Relaxed structures: ZrRu3C

In ZrRu3C, every Zr atom was replaced by Sc or Ga. Each began in the structure of ZrRu3C, and the atoms and the lattice relaxed within its symmetry.

ZrRu3C (Pm-3m), relaxed in PBE (Quantum ESPRESSO):
{"group": "Pm-3m", "cell": {"a": 4.088}, "sites": [["C", "1b", 0.5, 0.5, 0.5], ["Ru", "3c", 0, 0.5, 0.5], ["Zr", "1a", 0, 0, 0]]}

ScRu3C (Pm-3m), relaxed in PBE (Quantum ESPRESSO):
{"group": "Pm-3m", "cell": {"a": 4.074}, "sites": [["C", "1b", 0.5, 0.5, 0.5], ["Ru", "3c", 0, 0.5, 0.5], ["Sc", "1a", 0, 0, 0]]}

GaRu3C (Pm-3m), unstable to distortion according to a learned potential, relaxed in PBE (Quantum ESPRESSO):
{"group": "Pm-3m", "cell": {"a": 4.018}, "sites": [["C", "1b", 0.5, 0.5, 0.5], ["Ga", "1a", 0, 0, 0], ["Ru", "3c", 0, 0.5, 0.5]]}

GaRu3C (Pm-3m), held on the lattice of ZrRu3C, relaxed in PBE (Quantum ESPRESSO):
{"group": "Pm-3m", "cell": {"a": 4.088}, "sites": [["C", "1b", 0.5, 0.5, 0.5], ["Ga", "1a", 0, 0, 0], ["Ru", "3c", 0, 0.5, 0.5]]}
